Relaxed structures: Sc2InN3

In Sc2InN3, a fraction x of the In atoms was replaced by Al. Every composition used one cell of 12 atoms with 2 of these sites, and the atoms and the lattice relaxed.

Sc2InN3 (C2/m), relaxed in PBE:
{"group": "C2/m", "cell": {"a": 5.622, "b": 9.731, "c": 5.592, "beta": 109.66}, "sites": [["In", "4g", 0, "1/3", 0], ["N", "4i", 0.2375, 0, 0.7417], ["N", "8j", 0.2489, 0.162, 0.2616], ["Sc", "2a", 0, 0, 0], ["Sc", "2d", 0, 0.5, 0.5], ["Sc", "4h", 0, 0.166, 0.5]]}

Sc2AlN3 (C2/m), relaxed in PBE:
{"group": "C2/m", "cell": {"a": 5.378, "b": 9.31, "c": 5.357, "beta": 109.6}, "sites": [["Al", "4g", 0, 0.3335, 0], ["N", "4i", 0.2355, 0.5, 0.2376], ["N", "8j", 0.2489, 0.3281, 0.7617], ["Sc", "2a", 0, 0, 0], ["Sc", "2d", 0, 0.5, 0.5], ["Sc", "4h", 0, 0.1671, 0.5]]}
